Relaxed structures: Mg5In

In Mg5In, every In atom was replaced by Zn or Cd. Each began in the structure of Mg5In, and the atoms and the lattice relaxed within its symmetry.

Mg5In (Amm2), relaxed in r2SCAN (our DFT code):
{"group": "Amm2", "cell": {"a": 5.225, "b": 3.161, "c": 16.423}, "sites": [["In", "2b", 0.5, 0, 0.4475], ["Mg", "2a", 0, 0, 0.0039], ["Mg", "2a", 0, 0, 0.3372], ["Mg", "2a", 0, 0, 0.6716], ["Mg", "2b", 0.5, 0, 0.1145], ["Mg", "2b", 0.5, 0, 0.782]]}

Mg5In (Amm2), relaxed in PBEsol (our DFT code):
{"group": "Amm2", "cell": {"a": 5.247, "b": 3.148, "c": 16.34}, "sites": [["In", "2b", 0.5, 0, 0.4476], ["Mg", "2a", 0, 0, 0.0038], ["Mg", "2a", 0, 0, 0.3375], ["Mg", "2a", 0, 0, 0.6713], ["Mg", "2b", 0.5, 0, 0.1146], ["Mg", "2b", 0.5, 0, 0.7821]]}

Mg5In (Amm2), relaxed in r2SCAN+SOC (our DFT code):
{"group": "Amm2", "cell": {"a": 5.202, "b": 3.167, "c": 16.449}, "sites": [["In", "2b", 0.5, 0, 0.4475], ["Mg", "2a", 0, 0, 0.004], ["Mg", "2a", 0, 0, 0.3371], ["Mg", "2a", 0, 0, 0.6717], ["Mg", "2b", 0.5, 0, 0.1146], ["Mg", "2b", 0.5, 0, 0.7819]]}

Mg5In (Amm2), relaxed in rMS-RPBEl (VASP):
{"group": "Amm2", "cell": {"a": 5.332, "b": 3.195, "c": 16.554}, "sites": [["In", "2b", 0.5, 0, 0.4474], ["Mg", "2a", 0, 0, 0.0038], ["Mg", "2a", 0, 0, 0.3374], ["Mg", "2a", 0, 0, 0.6712], ["Mg", "2b", 0.5, 0, 0.1144], ["Mg", "2b", 0.5, 0, 0.7825]]}

Mg5In (Amm2), relaxed in HSEsol (our DFT code):
{"group": "Amm2", "cell": {"a": 5.067, "b": 3.234, "c": 16.421}, "sites": [["In", "2b", 0.5, 0, 0.4481], ["Mg", "2a", 0, 0, 0.003], ["Mg", "2a", 0, 0, 0.3365], ["Mg", "2a", 0, 0, 0.6711], ["Mg", "2b", 0.5, 0, 0.1147], ["Mg", "2b", 0.5, 0, 0.7834]]}

Mg5In (Amm2), relaxed in HSE06 (our DFT code):
{"group": "Amm2", "cell": {"a": 5.104, "b": 3.258, "c": 16.517}, "sites": [["In", "2b", 0.5, 0, 0.4481], ["Mg", "2a", 0, 0, 0.0032], ["Mg", "2a", 0, 0, 0.3363], ["Mg", "2a", 0, 0, 0.671], ["Mg", "2b", 0.5, 0, 0.1152], ["Mg", "2b", 0.5, 0, 0.783]]}

Mg5In (Amm2), relaxed in BLYP (SIESTA):
{"group": "Amm2", "cell": {"a": 5.361, "b": 3.219, "c": 16.598}, "sites": [["In", "2b", 0.5, 0, 0.5526], ["Mg", "2a", 0, 0, 0.3294], ["Mg", "2a", 0, 0, 0.6639], ["Mg", "2a", 0, 0, 0.9949], ["Mg", "2b", 0.5, 0, 0.2195], ["Mg", "2b", 0.5, 0, 0.883]]}

Mg5Zn (Amm2), relaxed in r2SCAN (our DFT code):
{"group": "Amm2", "cell": {"a": 4.985, "b": 3.139, "c": 15.946}, "sites": [["Mg", "2a", 0, 0, 0.339], ["Mg", "2a", 0, 0, 0.6713], ["Mg", "2a", 0, 0, 0.9992], ["Mg", "2b", 0.5, 0, 0.1088], ["Mg", "2b", 0.5, 0, 0.7903], ["Zn", "2b", 0.5, 0, 0.4482]]}

Mg5Zn (Amm2), relaxed in PBEsol (our DFT code):
{"group": "Amm2", "cell": {"a": 4.974, "b": 3.138, "c": 15.925}, "sites": [["Mg", "2a", 0, 0, 0.3391], ["Mg", "2a", 0, 0, 0.6712], ["Mg", "2a", 0, 0, 0.9991], ["Mg", "2b", 0.5, 0, 0.1085], ["Mg", "2b", 0.5, 0, 0.7905], ["Zn", "2b", 0.5, 0, 0.4483]]}

Mg5Zn (Amm2), relaxed in r2SCAN+SOC (our DFT code):
{"group": "Amm2", "cell": {"a": 4.988, "b": 3.133, "c": 15.964}, "sites": [["Mg", "2a", 0, 0, 0.3391], ["Mg", "2a", 0, 0, 0.6714], ["Mg", "2a", 0, 0, 0.9993], ["Mg", "2b", 0.5, 0, 0.1088], ["Mg", "2b", 0.5, 0, 0.7901], ["Zn", "2b", 0.5, 0, 0.448]]}

Mg5Zn (Amm2), relaxed in HSEsol (our DFT code):
{"group": "Amm2", "cell": {"a": 4.984, "b": 3.169, "c": 15.817}, "sites": [["Mg", "2a", 0, 0, 0.0013], ["Mg", "2a", 0, 0, 0.3294], ["Mg", "2a", 0, 0, 0.6616], ["Mg", "2b", 0.5, 0, 0.2092], ["Mg", "2b", 0.5, 0, 0.8902], ["Zn", "2b", 0.5, 0, 0.5515]]}

Mg5Zn (Amm2), relaxed in HSE06 (our DFT code):
{"group": "Amm2", "cell": {"a": 5.023, "b": 3.191, "c": 15.918}, "sites": [["Mg", "2a", 0, 0, 0.3382], ["Mg", "2a", 0, 0, 0.6705], ["Mg", "2a", 0, 0, 0.999], ["Mg", "2b", 0.5, 0, 0.1104], ["Mg", "2b", 0.5, 0, 0.7901], ["Zn", "2b", 0.5, 0, 0.4484]]}

Mg5Zn (Amm2), relaxed in BLYP (SIESTA):
{"group": "Amm2", "cell": {"a": 5.04, "b": 3.184, "c": 16.109}, "sites": [["Mg", "2a", 0, 0, 0.3389], ["Mg", "2a", 0, 0, 0.6709], ["Mg", "2a", 0, 0, 0.9997], ["Mg", "2b", 0.5, 0, 0.1093], ["Mg", "2b", 0.5, 0, 0.7904], ["Zn", "2b", 0.5, 0, 0.4477]]}

Mg5Cd (Amm2), relaxed in r2SCAN (our DFT code) (doubtful: two programs disagree under PBEsol):
{"group": "Amm2", "cell": {"a": 5.091, "b": 3.175, "c": 16.298}, "sites": [["Cd", "2b", 0.5, 0, 0.4479], ["Mg", "2a", 0, 0, 0.0023], ["Mg", "2a", 0, 0, 0.3372], ["Mg", "2a", 0, 0, 0.6714], ["Mg", "2b", 0.5, 0, 0.1136], ["Mg", "2b", 0.5, 0, 0.7844]]}

Mg5Cd (Amm2), relaxed in PBEsol (our DFT code) (doubtful: two programs disagree under PBEsol):
{"group": "Amm2", "cell": {"a": 5.078, "b": 3.165, "c": 16.252}, "sites": [["Cd", "2b", 0.5, 0, 0.552], ["Mg", "2a", 0, 0, 0.3288], ["Mg", "2a", 0, 0, 0.6626], ["Mg", "2a", 0, 0, 0.9979], ["Mg", "2b", 0.5, 0, 0.2152], ["Mg", "2b", 0.5, 0, 0.8867]]}

Mg5Cd (Amm2), relaxed in r2SCAN+SOC (our DFT code):
{"group": "Amm2", "cell": {"a": 5.09, "b": 3.172, "c": 16.302}, "sites": [["Cd", "2b", 0.5, 0, 0.4478], ["Mg", "2a", 0, 0, 0.0023], ["Mg", "2a", 0, 0, 0.3372], ["Mg", "2a", 0, 0, 0.6714], ["Mg", "2b", 0.5, 0, 0.1135], ["Mg", "2b", 0.5, 0, 0.7844]]}

Mg5Cd (Amm2), relaxed in rMS-RPBEl (VASP):
{"group": "Amm2", "cell": {"a": 5.154, "b": 3.214, "c": 16.469}, "sites": [["Cd", "2b", 0.5, 0, 0.5521], ["Mg", "2a", 0, 0, 0.3289], ["Mg", "2a", 0, 0, 0.6627], ["Mg", "2a", 0, 0, 0.9978], ["Mg", "2b", 0.5, 0, 0.2149], ["Mg", "2b", 0.5, 0, 0.8868]]}

Mg5Cd (Amm2), relaxed in HSEsol (our DFT code):
{"group": "Amm2", "cell": {"a": 5.068, "b": 3.211, "c": 16.088}, "sites": [["Cd", "2b", 0.5, 0, 0.4484], ["Mg", "2a", 0, 0, 0.0014], ["Mg", "2a", 0, 0, 0.3364], ["Mg", "2a", 0, 0, 0.6706], ["Mg", "2b", 0.5, 0, 0.1141], ["Mg", "2b", 0.5, 0, 0.7859]]}

Mg5Cd (Amm2), relaxed in HSE06 (our DFT code):
{"group": "Amm2", "cell": {"a": 5.107, "b": 3.236, "c": 16.206}, "sites": [["Cd", "2b", 0.5, 0, 0.4484], ["Mg", "2a", 0, 0, 0.0018], ["Mg", "2a", 0, 0, 0.3362], ["Mg", "2a", 0, 0, 0.6705], ["Mg", "2b", 0.5, 0, 0.1147], ["Mg", "2b", 0.5, 0, 0.7852]]}

Mg5Cd (Amm2), relaxed in BLYP (SIESTA):
{"group": "Amm2", "cell": {"a": 5.151, "b": 3.231, "c": 16.509}, "sites": [["Cd", "2b", 0.5, 0, 0.4478], ["Mg", "2a", 0, 0, 0.0031], ["Mg", "2a", 0, 0, 0.3368], ["Mg", "2a", 0, 0, 0.6709], ["Mg", "2b", 0.5, 0, 0.1147], ["Mg", "2b", 0.5, 0, 0.7835]]}

Mg5Cd (Amm2), held on the lattice of Mg5In, relaxed in r2SCAN (our DFT code):
{"group": "Amm2", "cell": {"a": 5.228, "b": 3.161, "c": 16.416}, "sites": [["Cd", "2b", 0.5, 0, 0.4476], ["Mg", "2a", 0, 0, 0.0028], ["Mg", "2a", 0, 0, 0.3375], ["Mg", "2a", 0, 0, 0.6716], ["Mg", "2b", 0.5, 0, 0.113], ["Mg", "2b", 0.5, 0, 0.7842]]}

Mg5Cd (Amm2), held on the lattice of Mg5In, relaxed in PBEsol (our DFT code):
{"group": "Amm2", "cell": {"a": 5.248, "b": 3.148, "c": 16.34}, "sites": [["Cd", "2b", 0.5, 0, 0.4477], ["Mg", "2a", 0, 0, 0.0026], ["Mg", "2a", 0, 0, 0.3375], ["Mg", "2a", 0, 0, 0.6714], ["Mg", "2b", 0.5, 0, 0.1127], ["Mg", "2b", 0.5, 0, 0.7849]]}

Mg5Cd (Amm2), held on the lattice of Mg5In, relaxed in r2SCAN+SOC (our DFT code):
{"group": "Amm2", "cell": {"a": 5.202, "b": 3.166, "c": 16.448}, "sites": [["Cd", "2b", 0.5, 0, 0.4476], ["Mg", "2a", 0, 0, 0.0028], ["Mg", "2a", 0, 0, 0.3376], ["Mg", "2a", 0, 0, 0.6717], ["Mg", "2b", 0.5, 0, 0.113], ["Mg", "2b", 0.5, 0, 0.7843]]}

Mg5Cd (Amm2), held on the lattice of Mg5In, relaxed in HSEsol (our DFT code):
{"group": "Amm2", "cell": {"a": 5.066, "b": 3.234, "c": 16.423}, "sites": [["Cd", "2b", 0.5, 0, 0.5521], ["Mg", "2a", 0, 0, 0.3289], ["Mg", "2a", 0, 0, 0.6629], ["Mg", "2a", 0, 0, 0.9984], ["Mg", "2b", 0.5, 0, 0.2147], ["Mg", "2b", 0.5, 0, 0.8863]]}

Mg5Cd (Amm2), held on the lattice of Mg5In, relaxed in HSE06 (our DFT code):
{"group": "Amm2", "cell": {"a": 5.104, "b": 3.258, "c": 16.518}, "sites": [["Cd", "2b", 0.5, 0, 0.448], ["Mg", "2a", 0, 0, 0.002], ["Mg", "2a", 0, 0, 0.3368], ["Mg", "2a", 0, 0, 0.671], ["Mg", "2b", 0.5, 0, 0.1144], ["Mg", "2b", 0.5, 0, 0.7846]]}

Mg5Cd (Amm2), held on the lattice of Mg5In, relaxed in BLYP (SIESTA):
{"group": "Amm2", "cell": {"a": 5.36, "b": 3.219, "c": 16.601}, "sites": [["Cd", "2b", 0.5, 0, 0.5522], ["Mg", "2a", 0, 0, 0.3291], ["Mg", "2a", 0, 0, 0.6633], ["Mg", "2a", 0, 0, 0.9967], ["Mg", "2b", 0.5, 0, 0.2164], ["Mg", "2b", 0.5, 0, 0.8856]]}
